Relaxed structures: BaNi2As2

Biaxial strain was applied to BaNi2As2 in the (001) plane. Positive strain is tensile. Indices refer to the conventional cell of the ordered crystal (C2/m). The atoms and the rest of the lattice relaxed, so that the only stress is the imposed one.

BaNi2As2 (C2/m), -1.2% biaxial strain in the (001) plane, relaxed in PBEsol (VASP):
{"group": "C2/m", "cell": {"a": 11.953, "b": 4.063, "c": 4.177, "beta": 109.12}, "sites": [["As", "4i", 0.1547, 0.5, 0.6249], ["Ba", "2a", 0, 0, 0], ["Ni", "4i", 0.2495, 0, 0.7924]]}

BaNi2As2 (C2/m), +1.2% biaxial strain in the (001) plane, relaxed in PBEsol (VASP):
{"group": "C2/m", "cell": {"a": 12.244, "b": 4.162, "c": 4.104, "beta": 109.48}, "sites": [["As", "4i", 0.1551, 0.5, 0.6381], ["Ba", "2a", 0, 0, 0], ["Ni", "4i", 0.2483, 0, 0.7707]]}

BaNi2As2 (C2/m), +2.4% biaxial strain in the (001) plane, relaxed in PBEsol (VASP) (doubtful):
{"group": "C2/m", "cell": {"a": 12.215, "b": 4.211, "c": 4.098, "beta": 108.3}, "sites": [["As", "4i", 0.1565, 0.5, 0.6398], ["Ba", "2a", 0, 0, 0], ["Ni", "4i", 0.2472, 0, 0.7746]]}

BaNi2As2 (C2/m), +2.4% biaxial strain in the (001) plane, other dimensions held, relaxed in PBEsol (VASP):
{"group": "C2/m", "cell": {"a": 12.37, "b": 4.211, "c": 4.154, "beta": 109.48}, "sites": [["As", "4i", 0.1584, 0.5, 0.6843], ["Ba", "2a", 0, 0, 0], ["Ni", "4i", 0.2474, 0, 0.7145]]}
